Crystal record: HfNiAl5 (P4/mmm)

The starting structure is a calculated one from the Alexandria database (agm002134273).

The geometry is from r2SCAN (our DFT code, 500 eV cutoff) under symmetry constraints. Values from PBEsol (our DFT code) follow a separate relaxation.

Computing times, on virtual CPUs of a shared AMD EPYC server
Method | k-points | One run
r2SCAN (our DFT code) | 9×9×6 | 26 s on 1 CPU
PBEsol (our DFT code) | 9×9×6 | 25 s on 1 CPU
r2SCAN-L (VASP) | 9×9×6 | not given
MS2 (GPAW) | 9×9×6 | not given
HSE06 (our DFT code) | 7×7×5 | 54 s on 2 CPUs
HISS (our DFT code) | 7×7×5 | 64 s on 2 CPUs
PBEsol+DMFT (w2dynamics) | 10×10×6 | not given
One run is the wall time to compute the 7-atom cell from scratch, at fixed geometry with those k-points, plus any analysis of its bands, orbitals and charges, which differs between methods. DMFT's k-points and times are for primitive cells, which can have fewer atoms, and one run covers its bands and all the iterations of its loop.

The properties listed below are for a state with no moment on Ni. The resistivity is only the part that phonons cause in a perfect, ordered crystal, by the Boltzmann equation with harmonic phonons and no thermal expansion. In tests, half of 74 compounds measured 1.1 to 2 times r2SCAN's value, or 1.2 to 2.1 times PBEsol's, in part from their defects. A quarter measured more, carbides often several times as much, and a few about a third less than was computed. Spin-orbit coupling is left out, and can matter with Hf: in tests with Ta, W, Re, Ir and Pt, leaving it out put the resistivity 4 to 36% low. The mean over directions is the inverse of the mean conductivity, and is near a polycrystal's value.

Formation energy (eV/atom): r2SCAN gives −0.459, PBEsol gives −0.430
Volume per atom (Å³): r2SCAN gives 15.91, PBEsol gives 15.83
Resistivity from phonons at 300 K (mean over directions), in μΩ cm: r2SCAN gives 16.4, PBEsol gives 18.2
Bulk modulus (GPa): PBEsol gives 116

It has no band gap in r2SCAN. It has none in HSE06 or HISS either. Dynamical mean-field theory (PBEsol+DMFT in w2dynamics; U = 8.5 eV and J = 0.93 eV on Ni d) describes the paramagnet at 600 K. Such results depend on U and J. The paramagnet is a Fermi liquid. It has a mass enhancement of 1.0 and no large unscreened d moment.

At 0 K, r2SCAN finds no imaginary vibration in a supercell of 126 atoms.

The crystal is tetragonal, P4/mmm (No. 123), with a = 4.098 Å, c = 6.634 Å. Its sites are Al 1c (1/2, 1/2, 0), 4i (0, 1/2, 0.301); Ni 1b (0, 0, 1/2); Hf 1a (0, 0, 0).